Relaxed structures: LaHg

One point defect at a time was put into LaHg: La vacancy; Hg vacancy. The perfect cell has 32 atoms. Its lattice was held, and the atoms relaxed.

LaHg (Pm-3m), relaxed in PBE (GPAW):
{"group": "Pm-3m", "cell": {"a": 3.925}, "sites": [["Hg", "1a", 0, 0, 0], ["La", "1b", 0.5, 0.5, 0.5]]}

A neutral La vacancy in LaHg (Pm-3m), 32-atom cell, relaxed in PBE (GPAW):
{"group": "Fm-3m", "cell": {"a": 15.698}, "sites": [["Hg", "32f", 0.1233, 0.1233, 0.1233], ["Hg", "32f", 0.1265, 0.1265, 0.3735], ["La", "4a", 0, 0, 0], ["La", "8c", 0.25, 0.25, 0.25], ["La", "24d", 0, 0.25, 0.25], ["La", "24e", 0, 0, 0.2605]]}

A neutral Hg vacancy in LaHg (Pm-3m), 32-atom cell, relaxed in PBE (GPAW):
{"group": "Fm-3m", "cell": {"a": 15.698}, "sites": [["Hg", "4b", 0, 0, 0.5], ["Hg", "8c", 0.25, 0.25, 0.25], ["Hg", "24d", 0, 0.25, 0.25], ["Hg", "24e", 0, 0, 0.2491], ["La", "32f", 0.1234, 0.1234, 0.1234], ["La", "32f", 0.1256, 0.1256, 0.3744]]}
